Monoclinic Sr2LaWO6 from first principles

The starting structure is a calculated one from the Alexandria database (agm002299640).

Method
Structure relaxed by r2SCAN in the program VASP. Relaxed separately: the machine-learned potential CHGNet 0.3.0.

Computing times, on virtual CPUs of a shared Intel Xeon server
Method | k-points | One run
r2SCAN (VASP) | 7×7×6 | not given
r2SCAN (GPAW) | 7×7×6 | 8.6 min on 8 CPUs
MS-B86bl (VASP) | 7×7×6 | not given
CHGNet 0.3.0 | n/a | under 1 s on 1 CPU
One run is the wall time to compute the 10-atom cell from scratch, at fixed geometry with those k-points, plus any analysis of its bands, orbitals and charges, which differs between methods.

A machine-learned potential finds that this structure, once disturbed, distorts and gains at least 9 meV per atom. The density of states is a broadened average over interpolated bands, and can be 20% or more from the value at the Fermi level itself. The k-mesh alone can make changes of about 3% in the density of states, so its trend here is hardly resolved.

Structure
{"space_group": "C2/m (No. 12)", "abc_angstrom": [10.134, 5.945, 6.024], "angles": [90, 124.05, 90], "sites": [["O", "4i", 0.28, 0, 0.1799], ["O", "8j", 0.0581, 0.2669, 0.335], ["Sr", "4i", 0.2439, 0, 0.7239], ["La", "2a", 0, 0, 0], ["W", "2d", 0, 0.5, 0.5]]}

Properties
Property | r2SCAN | CHGNet 0.3.0
Formation energy (eV/atom) | −3.020 | n/a
Volume per atom (Å³) | 15.03 | 15.51
Density of states at E_F (states/eV per atom) | 0.44 | n/a

It has no band gap in r2SCAN, and the states at the Fermi level are mainly W d.

Stability
At 0 K, CHGNet 0.3.0 finds almost no stiffness against one strain.